Crystal record: Tl2InH3F6 (C2/m)

This crystal was built from TlHF2 (R-3m) by replacing 33.3% of the Tl by In in an ordered pattern.

How was it computed?
Structure relaxed by PBEsol in a DFT program. Also run on that structure: the hybrid HSE06. Relaxed separately: the machine-learned potential PET-MAD-S 1.6.

Computing times, on virtual CPUs of a shared AMD EPYC server
Method | k-points | One run
PBEsol | 5×5×5 | 40 s on 1 CPU
r2SCAN | 5×5×5 | 36 s on 1 CPU
HSE06 | 3×3×3 | 48 s on 1 CPU
HISS | 3×3×3 | 50 s on 1 CPU
PET-MAD-S 1.6 | n/a | under 1 s on 1 CPU
One run is the wall time to compute the 12-atom cell from scratch, at fixed geometry with those k-points, plus any analysis of its bands, orbitals and charges, which differs between methods.

A machine-learned potential finds that this structure, once disturbed, distorts and gains at least 7 meV per atom. Spin-orbit coupling is left out of the properties listed below, though the crystal holds Tl.

Where are the atoms?
The crystal is monoclinic (C2/m). Its primitive cell in extended XYZ format, in Å:
12
Lattice="4.919 1.2229 -2.118 4.9121 -2.4389 4.2243 0.0034 -3.6608 -6.3418" pbc="T T T"
H 2.456 -1.219 2.112
H 2.459 -1.185 -2.096
H 7.375 -3.692 -2.139
F 6.23 0.018 -0.032
F 1.314 -1.199 -2.08
F 6.23 -3.699 -2.119
F 3.601 -1.234 2.138
F 3.605 -1.178 -2.116
F 8.52 -3.678 -2.156
In 0 0 0
Tl 4.916 -2.439 -0.004
Tl 4.919 -2.438 -4.232

What is known of its stability?
At 0 K, PBEsol finds it unstable, with imaginary vibration at the zone centre (down to 59i cm⁻¹).

What does the calculation predict?
Property | Method and value
Band gap (eV) | PBEsol gives 2.68, HSE06 gives 3.51
Formation energy (eV/atom) | PBEsol gives −1.680, PET-MAD-S 1.6 gives −1.767
Volume per atom (Å³) | PBEsol gives 19.03, PET-MAD-S 1.6 gives 19.08
Harmonic-mean electron mass (m_e) | PBEsol gives 0.585

In PBEsol the gap is direct in this ordered cell; the valence edge is mainly In s and F p; the conduction edge is mainly Tl p and In p.